Relaxed structures: TaW3Se6Te2

In TaW3Se6Te2, one Se atom in 18 (site 6 of 6) was replaced by P, Cl or As. All runs used one cell of 36 atoms, in which the atoms and the lattice relaxed.

TaW3Se6Te2 (P3m1), relaxed in r2SCAN+D3(BJ):
{"group": "P3m1", "cell": {"a": 3.389, "c": 26.625}, "sites": [["Se", "1a", 0, 0, 0.3095], ["Se", "1a", 0, 0, 0.4321], ["Se", "1a", 0, 0, 0.8099], ["Se", "1b", "1/3", "2/3", 0.0668], ["Se", "1b", "1/3", "2/3", 0.1894], ["Se", "1b", "1/3", "2/3", 0.6929], ["Ta", "1a", 0, 0, 0.6312], ["Te", "1a", 0, 0, 0.9408], ["Te", "1b", "1/3", "2/3", 0.558], ["W", "1a", 0, 0, 0.1281], ["W", "1b", "1/3", "2/3", 0.3708], ["W", "1b", "1/3", "2/3", 0.8706]]}

TaW3Se6Te2 (P3m1), relaxed in rVV10:
{"group": "P3m1", "cell": {"a": 3.445, "c": 26.86}, "sites": [["Se", "1a", 0, 0, 0.3085], ["Se", "1a", 0, 0, 0.4324], ["Se", "1a", 0, 0, 0.8095], ["Se", "1c", "2/3", "1/3", 0.0663], ["Se", "1c", "2/3", "1/3", 0.1903], ["Se", "1c", "2/3", "1/3", 0.6934], ["Ta", "1a", 0, 0, 0.631], ["Te", "1a", 0, 0, 0.9418], ["Te", "1c", "2/3", "1/3", 0.5571], ["W", "1a", 0, 0, 0.1283], ["W", "1c", "2/3", "1/3", 0.3704], ["W", "1c", "2/3", "1/3", 0.8709]]}

TaW3Se6Te2 (P3m1), relaxed in HSE06+D3(BJ):
{"group": "P3m1", "cell": {"a": 3.323, "c": 25.481}, "sites": [["Se", "1a", 0, 0, 0.3069], ["Se", "1a", 0, 0, 0.4354], ["Se", "1a", 0, 0, 0.8075], ["Se", "1b", "1/3", "2/3", 0.0635], ["Se", "1b", "1/3", "2/3", 0.192], ["Se", "1b", "1/3", "2/3", 0.6956], ["Ta", "1a", 0, 0, 0.6307], ["Te", "1a", 0, 0, 0.9445], ["Te", "1b", "1/3", "2/3", 0.5543], ["W", "1a", 0, 0, 0.1277], ["W", "1b", "1/3", "2/3", 0.371], ["W", "1b", "1/3", "2/3", 0.8711]]}

P substituting for Se (site 6 of 6) in TaW3Se6Te2 (P3m1), 1 in 18, relaxed in r2SCAN+D3(BJ):
{"group": "P31m", "cell": {"a": 5.873, "c": 26.382}, "sites": [["P", "1a", 0, 0, 0.5698], ["Se", "1a", 0, 0, 0.1914], ["Se", "1a", 0, 0, 0.6896], ["Se", "2b", "1/3", "2/3", 0.1914], ["Se", "2b", "1/3", "2/3", 0.5651], ["Se", "2b", "1/3", "2/3", 0.6872], ["Se", "3c", 0, 0.6659, 0.3093], ["Se", "3c", 0, 0.6665, 0.8087], ["Se", "3c", 0, 0.6667, 0.9324], ["Ta", "1a", 0, 0, 0.3713], ["Ta", "2b", "1/3", "2/3", 0.372], ["Te", "1a", 0, 0, 0.0594], ["Te", "2b", "1/3", "2/3", 0.0594], ["Te", "3c", 0, 0.6683, 0.4457], ["W", "1a", 0, 0, 0.8706], ["W", "2b", "1/3", "2/3", 0.8707], ["W", "3c", 0, 0.6667, 0.1302], ["W", "3c", 0, 0.6744, 0.6259]]}

P substituting for Se (site 6 of 6) in TaW3Se6Te2 (P3m1), 1 in 18, relaxed in rVV10:
{"group": "P31m", "cell": {"a": 5.968, "c": 26.653}, "sites": [["P", "1a", 0, 0, 0.5704], ["Se", "1a", 0, 0, 0.1915], ["Se", "1a", 0, 0, 0.6912], ["Se", "2b", "1/3", "2/3", 0.1915], ["Se", "2b", "1/3", "2/3", 0.5654], ["Se", "2b", "1/3", "2/3", 0.6885], ["Se", "3c", 0, 0.666, 0.3083], ["Se", "3c", 0, 0.6664, 0.8081], ["Se", "3c", 0, 0.6667, 0.933], ["Ta", "1a", 0, 0, 0.371], ["Ta", "2b", "1/3", "2/3", 0.3716], ["Te", "1a", 0, 0, 0.0583], ["Te", "2b", "1/3", "2/3", 0.0583], ["Te", "3c", 0, 0.6682, 0.446], ["W", "1a", 0, 0, 0.8706], ["W", "2b", "1/3", "2/3", 0.8706], ["W", "3c", 0, 0.6667, 0.1298], ["W", "3c", 0, 0.675, 0.6266]]}

Cl substituting for Se (site 6 of 6) in TaW3Se6Te2 (P3m1), 1 in 18, relaxed in r2SCAN+D3(BJ):
{"group": "P31m", "cell": {"a": 5.88, "c": 26.454}, "sites": [["Cl", "1a", 0, 0, 0.5701], ["Se", "1a", 0, 0, 0.191], ["Se", "1a", 0, 0, 0.6873], ["Se", "2b", "1/3", "2/3", 0.191], ["Se", "2b", "1/3", "2/3", 0.5652], ["Se", "2b", "1/3", "2/3", 0.6893], ["Se", "3c", 0, 0.6662, 0.3086], ["Se", "3c", 0, 0.6666, 0.9327], ["Se", "3c", 0, 0.6668, 0.8096], ["Ta", "1a", 0, 0, 0.3703], ["Ta", "2b", "1/3", "2/3", 0.3707], ["Te", "1a", 0, 0, 0.0595], ["Te", "2b", "1/3", "2/3", 0.0595], ["Te", "3c", 0, 0.6674, 0.4439], ["W", "1a", 0, 0, 0.8711], ["W", "2b", "1/3", "2/3", 0.8711], ["W", "3c", 0, 0.6578, 0.6275], ["W", "3c", 0, 0.6667, 0.13]]}

Cl substituting for Se (site 6 of 6) in TaW3Se6Te2 (P3m1), 1 in 18, relaxed in rVV10:
{"group": "P31m", "cell": {"a": 5.971, "c": 26.702}, "sites": [["Cl", "1a", 0, 0, 0.5699], ["Se", "1a", 0, 0, 0.1914], ["Se", "1a", 0, 0, 0.688], ["Se", "2b", "1/3", "2/3", 0.1914], ["Se", "2b", "1/3", "2/3", 0.5645], ["Se", "2b", "1/3", "2/3", 0.6908], ["Se", "3c", 0, 0.6662, 0.3079], ["Se", "3c", 0, 0.6666, 0.9333], ["Se", "3c", 0, 0.6668, 0.8088], ["Ta", "1a", 0, 0, 0.3704], ["Ta", "2b", "1/3", "2/3", 0.3709], ["Te", "1a", 0, 0, 0.0585], ["Te", "2b", "1/3", "2/3", 0.0585], ["Te", "3c", 0, 0.6674, 0.4447], ["W", "1a", 0, 0, 0.871], ["W", "2b", "1/3", "2/3", 0.871], ["W", "3c", 0, 0.6546, 0.628], ["W", "3c", 0, 0.6666, 0.1296]]}

Cl substituting for Se (site 6 of 6) in TaW3Se6Te2 (P3m1), 1 in 18, relaxed in HSE06+D3(BJ):
{"group": "P31m", "cell": {"a": 5.752, "c": 25.365}, "sites": [["Cl", "1a", 0, 0, 0.5678], ["Se", "1a", 0, 0, 0.1934], ["Se", "1a", 0, 0, 0.6897], ["Se", "2b", "1/3", "2/3", 0.1934], ["Se", "2b", "1/3", "2/3", 0.561], ["Se", "2b", "1/3", "2/3", 0.6922], ["Se", "3c", 0, 0.6654, 0.3057], ["Se", "3c", 0, 0.6666, 0.9364], ["Se", "3c", 0, 0.6669, 0.8072], ["Ta", "1a", 0, 0, 0.3703], ["Ta", "2b", "1/3", "2/3", 0.3715], ["Te", "1a", 0, 0, 0.0557], ["Te", "2b", "1/3", "2/3", 0.0557], ["Te", "3c", 0, 0.6682, 0.4477], ["W", "1a", 0, 0, 0.8717], ["W", "2b", "1/3", "2/3", 0.8717], ["W", "3c", 0, 0.6554, 0.6271], ["W", "3c", 0, 0.6666, 0.1294]]}

As substituting for Se (site 6 of 6) in TaW3Se6Te2 (P3m1), 1 in 18, relaxed in r2SCAN+D3(BJ):
{"group": "P31m", "cell": {"a": 5.879, "c": 26.411}, "sites": [["As", "1a", 0, 0, 0.5656], ["Se", "1a", 0, 0, 0.1911], ["Se", "1a", 0, 0, 0.6891], ["Se", "2b", "1/3", "2/3", 0.1911], ["Se", "2b", "1/3", "2/3", 0.5662], ["Se", "2b", "1/3", "2/3", 0.6888], ["Se", "3c", 0, 0.6665, 0.3089], ["Se", "3c", 0, 0.6666, 0.809], ["Se", "3c", 0, 0.6667, 0.9325], ["Ta", "1a", 0, 0, 0.3712], ["Ta", "2b", "1/3", "2/3", 0.3713], ["Te", "1a", 0, 0, 0.0593], ["Te", "2b", "1/3", "2/3", 0.0593], ["Te", "3c", 0, 0.6674, 0.445], ["W", "1a", 0, 0, 0.8708], ["W", "2b", "1/3", "2/3", 0.8708], ["W", "3c", 0, 0.6667, 0.13], ["W", "3c", 0, 0.6691, 0.6272]]}

As substituting for Se (site 6 of 6) in TaW3Se6Te2 (P3m1), 1 in 18, relaxed in rVV10:
{"group": "P31m", "cell": {"a": 5.974, "c": 26.686}, "sites": [["As", "1a", 0, 0, 0.5656], ["Se", "1a", 0, 0, 0.1912], ["Se", "1a", 0, 0, 0.6906], ["Se", "2b", "1/3", "2/3", 0.1912], ["Se", "2b", "1/3", "2/3", 0.5665], ["Se", "2b", "1/3", "2/3", 0.6901], ["Se", "3c", 0, 0.6666, 0.3079], ["Se", "3c", 0, 0.6666, 0.8086], ["Se", "3c", 0, 0.6667, 0.9332], ["Ta", "1a", 0, 0, 0.3709], ["Ta", "2b", "1/3", "2/3", 0.3708], ["Te", "1a", 0, 0, 0.0582], ["Te", "2b", "1/3", "2/3", 0.0582], ["Te", "3c", 0, 0.6673, 0.4452], ["W", "1a", 0, 0, 0.8709], ["W", "2b", "1/3", "2/3", 0.8709], ["W", "3c", 0, 0.6667, 0.1295], ["W", "3c", 0, 0.6695, 0.628]]}

As substituting for Se (site 6 of 6) in TaW3Se6Te2 (P3m1), 1 in 18, relaxed in HSE06+D3(BJ):
{"group": "P31m", "cell": {"a": 5.756, "c": 25.298}, "sites": [["As", "1a", 0, 0, 0.5618], ["Se", "1a", 0, 0, 0.1935], ["Se", "1a", 0, 0, 0.6915], ["Se", "2b", "1/3", "2/3", 0.1935], ["Se", "2b", "1/3", "2/3", 0.5629], ["Se", "2b", "1/3", "2/3", 0.6914], ["Se", "3c", 0, 0.6658, 0.3061], ["Se", "3c", 0, 0.6667, 0.9358], ["Se", "3c", 0, 0.6667, 0.8064], ["Ta", "1a", 0, 0, 0.3713], ["Ta", "2b", "1/3", "2/3", 0.3724], ["Te", "1a", 0, 0, 0.0555], ["Te", "2b", "1/3", "2/3", 0.0555], ["Te", "3c", 0, 0.6685, 0.4491], ["W", "1a", 0, 0, 0.8712], ["W", "2b", "1/3", "2/3", 0.8712], ["W", "3c", 0, 0.6667, 0.1296], ["W", "3c", 0, 0.6686, 0.6268]]}
